Relaxed structures: TaWMo2

Biaxial strain was applied to TaWMo2 in the (001) plane. Positive strain is tensile. Indices refer to the conventional cell of the ordered crystal (P2/m). The atoms and the rest of the lattice relaxed, so that the only stress is the imposed one.

TaWMo2 (P2/m), relaxed in revPBE (SIESTA):
{"group": "P2/m", "cell": {"a": 2.795, "b": 4.517, "c": 5.334, "beta": 99.9}, "sites": [["Mo", "2m", 0.2545, 0, 0.2483], ["Ta", "1f", 0, 0.5, 0.5], ["W", "1e", 0.5, 0.5, 0]]}

TaWMo2 (P2/m), -2% biaxial strain in the (001) plane, relaxed in r2SCAN (VASP):
{"group": "P2/m", "cell": {"a": 2.719, "b": 4.4, "c": 5.39, "beta": 99.05}, "sites": [["Mo", "2m", 0.2548, 0, 0.2478], ["Ta", "1f", 0, 0.5, 0.5], ["W", "1e", 0.5, 0.5, 0]]}

TaWMo2 (P2/m), -2% biaxial strain in the (001) plane, relaxed in revPBE (SIESTA):
{"group": "P2/m", "cell": {"a": 2.739, "b": 4.427, "c": 5.429, "beta": 99.1}, "sites": [["Mo", "2m", 0.2546, 0, 0.2478], ["Ta", "1f", 0, 0.5, 0.5], ["W", "1e", 0.5, 0.5, 0]]}

TaWMo2 (P2/m), -1% biaxial strain in the (001) plane, relaxed in r2SCAN (VASP):
{"group": "P2/m", "cell": {"a": 2.747, "b": 4.445, "c": 5.341, "beta": 99.51}, "sites": [["Mo", "2m", 0.2548, 0, 0.2481], ["Ta", "1f", 0, 0.5, 0.5], ["W", "1e", 0.5, 0.5, 0]]}

TaWMo2 (P2/m), -1% biaxial strain in the (001) plane, relaxed in revPBE (SIESTA):
{"group": "P2/m", "cell": {"a": 2.767, "b": 4.472, "c": 5.378, "beta": 99.53}, "sites": [["Mo", "2m", 0.2546, 0, 0.2481], ["Ta", "1f", 0, 0.5, 0.5], ["W", "1e", 0.5, 0.5, 0]]}

TaWMo2 (P2/m), +1% biaxial strain in the (001) plane, relaxed in r2SCAN (VASP):
{"group": "P2/m", "cell": {"a": 2.802, "b": 4.535, "c": 5.256, "beta": 100.28}, "sites": [["Mo", "2m", 0.255, 0, 0.2486], ["Ta", "1f", 0, 0.5, 0.5], ["W", "1e", 0.5, 0.5, 0]]}

TaWMo2 (P2/m), +1% biaxial strain in the (001) plane, relaxed in revPBE (SIESTA):
{"group": "P2/m", "cell": {"a": 2.823, "b": 4.563, "c": 5.292, "beta": 100.25}, "sites": [["Mo", "2m", 0.2546, 0, 0.2485], ["Ta", "1f", 0, 0.5, 0.5], ["W", "1e", 0.5, 0.5, 0]]}

TaWMo2 (P2/m), +2% biaxial strain in the (001) plane, relaxed in r2SCAN (VASP):
{"group": "P2/m", "cell": {"a": 2.83, "b": 4.579, "c": 5.216, "beta": 100.62}, "sites": [["Mo", "2m", 0.2552, 0, 0.2488], ["Ta", "1f", 0, 0.5, 0.5], ["W", "1e", 0.5, 0.5, 0]]}

TaWMo2 (P2/m), +2% biaxial strain in the (001) plane, relaxed in revPBE (SIESTA):
{"group": "P2/m", "cell": {"a": 2.851, "b": 4.608, "c": 5.252, "beta": 100.54}, "sites": [["Mo", "2m", 0.2549, 0, 0.2487], ["Ta", "1f", 0, 0.5, 0.5], ["W", "1e", 0.5, 0.5, 0]]}

TaWMo2 (P2/m), +2% biaxial strain in the (001) plane, other dimensions held, relaxed in r2SCAN (VASP):
{"group": "P2/m", "cell": {"a": 2.83, "b": 4.579, "c": 5.3, "beta": 100.1}, "sites": [["Mo", "2m", 0.2555, 0, 0.2485], ["Ta", "1f", 0, 0.5, 0.5], ["W", "1e", 0.5, 0.5, 0]]}

TaWMo2 (P2/m), +2% biaxial strain in the (001) plane, other dimensions held, relaxed in revPBE (SIESTA):
{"group": "P2/m", "cell": {"a": 2.851, "b": 4.608, "c": 5.337, "beta": 100.09}, "sites": [["Mo", "2m", 0.2551, 0, 0.2484], ["Ta", "1f", 0, 0.5, 0.5], ["W", "1e", 0.5, 0.5, 0]]}
